Relaxed structures: SnGe5

In SnGe5, every Sn atom was replaced by Si or Pb. Each began in the structure of SnGe5, and the atoms and the lattice relaxed within its symmetry.

SnGe5 (P63mc), relaxed in r2SCAN:
{"group": "P6_3mc", "cell": {"a": 4.108, "c": 20.377}, "sites": [["Ge", "2b", "1/3", "2/3", 0.1907], ["Ge", "2b", "1/3", "2/3", 0.3125], ["Ge", "2b", "1/3", "2/3", 0.6518], ["Ge", "2b", "1/3", "2/3", 0.8514], ["Ge", "2b", "1/3", "2/3", 0.9722], ["Sn", "2b", "1/3", "2/3", 0.5214]]}

SnGe5 (P63mc), relaxed in PBEsol:
{"group": "P6_3mc", "cell": {"a": 4.102, "c": 20.351}, "sites": [["Ge", "2b", "1/3", "2/3", 0.1906], ["Ge", "2b", "1/3", "2/3", 0.3125], ["Ge", "2b", "1/3", "2/3", 0.6519], ["Ge", "2b", "1/3", "2/3", 0.8512], ["Ge", "2b", "1/3", "2/3", 0.9721], ["Sn", "2b", "1/3", "2/3", 0.5217]]}

SiGe5 (P63mc), relaxed in PBEsol:
{"group": "P6_3mc", "cell": {"a": 3.964, "c": 19.624}, "sites": [["Ge", "2b", "1/3", "2/3", 0.1869], ["Ge", "2b", "1/3", "2/3", 0.3124], ["Ge", "2b", "1/3", "2/3", 0.6437], ["Ge", "2b", "1/3", "2/3", 0.8552], ["Ge", "2b", "1/3", "2/3", 0.981], ["Si", "2b", "1/3", "2/3", 0.5208]]}

PbGe5 (P63mc), relaxed in PBEsol:
{"group": "P6_3mc", "cell": {"a": 4.127, "c": 20.75}, "sites": [["Ge", "2b", "1/3", "2/3", 0.1923], ["Ge", "2b", "1/3", "2/3", 0.3119], ["Ge", "2b", "1/3", "2/3", 0.6551], ["Ge", "2b", "1/3", "2/3", 0.8494], ["Ge", "2b", "1/3", "2/3", 0.9678], ["Pb", "2b", "1/3", "2/3", 0.5235]]}
